Relaxed structures: LiAgSe

In LiAgSe, every Se atom was replaced by S or Te. Each began in the structure of LiAgSe, and the atoms and the lattice relaxed within its symmetry.

LiAgSe (F-43m), relaxed in r2SCAN (VASP):
{"group": "F-43m", "cell": {"a": 6.216}, "sites": [["Ag", "4b", 0, 0, 0.5], ["Li", "4a", 0, 0, 0], ["Se", "4c", 0.25, 0.25, 0.25]]}

LiAgSe (F-43m), relaxed in AM05 (VASP):
{"group": "F-43m", "cell": {"a": 6.169}, "sites": [["Ag", "4b", 0, 0, 0.5], ["Li", "4a", 0, 0, 0], ["Se", "4c", 0.25, 0.25, 0.25]]}

LiAgSe (F-43m), relaxed in rSCAN (GPAW):
{"group": "F-43m", "cell": {"a": 6.234}, "sites": [["Ag", "4b", 0, 0, 0.5], ["Li", "4a", 0, 0, 0], ["Se", "4c", 0.25, 0.25, 0.25]]}

LiAgSe (F-43m), relaxed in HSE06 (VASP):
{"group": "F-43m", "cell": {"a": 6.231}, "sites": [["Ag", "4b", 0, 0, 0.5], ["Li", "4a", 0, 0, 0], ["Se", "4c", 0.25, 0.25, 0.25]]}

LiAgSe (F-43m), relaxed in HSEsol (VASP):
{"group": "F-43m", "cell": {"a": 6.152}, "sites": [["Ag", "4b", 0, 0, 0.5], ["Li", "4a", 0, 0, 0], ["Se", "4c", 0.25, 0.25, 0.25]]}

LiAgS (F-43m), relaxed in r2SCAN (VASP):
{"group": "F-43m", "cell": {"a": 5.97}, "sites": [["Ag", "4b", 0, 0, 0.5], ["Li", "4a", 0, 0, 0], ["S", "4c", 0.25, 0.25, 0.25]]}

LiAgS (F-43m), relaxed in AM05 (VASP):
{"group": "F-43m", "cell": {"a": 5.919}, "sites": [["Ag", "4b", 0, 0, 0.5], ["Li", "4a", 0, 0, 0], ["S", "4c", 0.25, 0.25, 0.25]]}

LiAgS (F-43m), relaxed in rSCAN (GPAW):
{"group": "F-43m", "cell": {"a": 5.987}, "sites": [["Ag", "4b", 0, 0, 0.5], ["Li", "4a", 0, 0, 0], ["S", "4c", 0.25, 0.25, 0.25]]}

LiAgS (F-43m), relaxed in HSE06 (VASP):
{"group": "F-43m", "cell": {"a": 5.989}, "sites": [["Ag", "4b", 0, 0, 0.5], ["Li", "4a", 0, 0, 0], ["S", "4c", 0.25, 0.25, 0.25]]}

LiAgS (F-43m), relaxed in HSEsol (VASP):
{"group": "F-43m", "cell": {"a": 5.913}, "sites": [["Ag", "4b", 0, 0, 0.5], ["Li", "4a", 0, 0, 0], ["S", "4c", 0.25, 0.25, 0.25]]}

LiAgTe (F-43m), relaxed in r2SCAN (VASP):
{"group": "F-43m", "cell": {"a": 6.591}, "sites": [["Ag", "4b", 0, 0, 0.5], ["Li", "4a", 0, 0, 0], ["Te", "4c", 0.25, 0.25, 0.25]]}

LiAgTe (F-43m), relaxed in AM05 (VASP):
{"group": "F-43m", "cell": {"a": 6.528}, "sites": [["Ag", "4b", 0, 0, 0.5], ["Li", "4a", 0, 0, 0], ["Te", "4c", 0.25, 0.25, 0.25]]}

LiAgTe (F-43m), relaxed in rSCAN (GPAW):
{"group": "F-43m", "cell": {"a": 6.601}, "sites": [["Ag", "4b", 0, 0, 0.5], ["Li", "4a", 0, 0, 0], ["Te", "4c", 0.25, 0.25, 0.25]]}

LiAgTe (F-43m), relaxed in HSE06 (VASP):
{"group": "F-43m", "cell": {"a": 6.602}, "sites": [["Ag", "4b", 0, 0, 0.5], ["Li", "4a", 0, 0, 0], ["Te", "4c", 0.25, 0.25, 0.25]]}

LiAgTe (F-43m), relaxed in HSEsol (VASP):
{"group": "F-43m", "cell": {"a": 6.514}, "sites": [["Ag", "4b", 0, 0, 0.5], ["Li", "4a", 0, 0, 0], ["Te", "4c", 0.25, 0.25, 0.25]]}

LiAgS (F-43m), held on the lattice of LiAgSe, relaxed in r2SCAN (VASP):
{"group": "F-43m", "cell": {"a": 6.217}, "sites": [["Ag", "4b", 0, 0, 0.5], ["Li", "4a", 0, 0, 0], ["S", "4c", 0.25, 0.25, 0.25]]}

LiAgS (F-43m), held on the lattice of LiAgSe, relaxed in PBEsol (Quantum ESPRESSO):
{"group": "F-43m", "cell": {"a": 6.137}, "sites": [["Ag", "4b", 0, 0, 0.5], ["Li", "4a", 0, 0, 0], ["S", "4c", 0.25, 0.25, 0.25]]}

LiAgS (F-43m), held on the lattice of LiAgSe, relaxed in AM05 (VASP):
{"group": "F-43m", "cell": {"a": 6.169}, "sites": [["Ag", "4b", 0, 0, 0.5], ["Li", "4a", 0, 0, 0], ["S", "4c", 0.25, 0.25, 0.25]]}

LiAgS (F-43m), held on the lattice of LiAgSe, relaxed in rSCAN (GPAW):
{"group": "F-43m", "cell": {"a": 6.234}, "sites": [["Ag", "4b", 0, 0, 0.5], ["Li", "4a", 0, 0, 0], ["S", "4c", 0.25, 0.25, 0.25]]}

LiAgS (F-43m), held on the lattice of LiAgSe, relaxed in HSE06 (VASP):
{"group": "F-43m", "cell": {"a": 6.231}, "sites": [["Ag", "4b", 0, 0, 0.5], ["Li", "4a", 0, 0, 0], ["S", "4c", 0.25, 0.25, 0.25]]}

LiAgS (F-43m), held on the lattice of LiAgSe, relaxed in HSEsol (VASP):
{"group": "F-43m", "cell": {"a": 6.152}, "sites": [["Ag", "4b", 0, 0, 0.5], ["Li", "4a", 0, 0, 0], ["S", "4c", 0.25, 0.25, 0.25]]}
